Crystal record: ZrMoNiSi2 (I-4m2)

ZrMoNiSi2 was derived from ZrRuNiSi2 (I-4m2; itself made from Co2HfSi2 by substitution) by replacing Ru by Mo.

How was it computed?
We optimised the atoms and lattice with plane-wave PBE in VASP, keeping the symmetry.

Computing times, on virtual CPUs of a shared server
Method | k-points | One run
PBE (VASP) | 10×10×10 | not given
r2SCAN (GPAW) | 10×10×10 | 15 min on 6 CPUs
One run is the wall time to compute the 5-atom cell from scratch, at fixed geometry with those k-points, plus any analysis of its bands, orbitals and charges, which differs between methods.

A machine-learned potential finds that this structure, once disturbed, distorts and gains at least 12 meV per atom. The properties listed below are for a state with no moment on Ni. The plasma energy is the unscreened one, from the bands' slopes on the Fermi surface, which was sampled on a fine grid of its own, and not on the k-mesh. It is not the plasmon's energy, which is shifted by transitions between bands. Among metals that have been measured, Drude fits to optical data mostly come within 10% of such values for simple and noble metals. They are up to about 40% lower for transition metals and their compounds, and lower still for strongly correlated ones. The mean over directions is a root mean square. The product ρλ of resistivity and mean free path follows from the Fermi surface alone, which was sampled on a fine grid of its own, and not on the k-mesh. It assumes one mean free path λ for all electrons, and gives neither ρ nor λ by itself. The smaller it is, the less resistivity a thin film's or wire's surfaces add. As a guide to real films it is rough: among metals that have been measured, fits to resistivity against thickness match it for some, and are larger for most, at times tenfold. The mean over directions is a harmonic one, and can be far from the value in any one direction: here the values in the basal plane and along c differ by a factor of up to 1.5.

Where are the atoms?
data_ZrMoNiSi2
_symmetry_space_group_name_H-M 'I-4m2'
_symmetry_Int_Tables_number 119
_cell_length_a 3.813
_cell_length_b 3.813
_cell_length_c 10.605
_cell_angle_alpha 90
_cell_angle_beta 90
_cell_angle_gamma 90
loop_
_atom_site_label
_atom_site_fract_x
_atom_site_fract_y
_atom_site_fract_z
Si1 0 0 0.3903
Ni1 0 0.5 0.25
Zr1 0 0 0
Mo1 0.5 0 0.25

What does the calculation predict?
Method | Formation energy (eV/atom) | Volume per atom (Å³) | Drude plasma energy (mean over directions), in eV | Resistivity times mean free path, ρλ (mean over directions), in 10⁻¹⁶ Ω m²
PBE | −0.486 | 15.42 | 2.87 | 15.2

It has no band gap in PBE, and the states at the Fermi level are mainly Mo d, Ni d and Zr d.

What is known of its stability?
At 0 K, PBE finds almost no stiffness against one strain.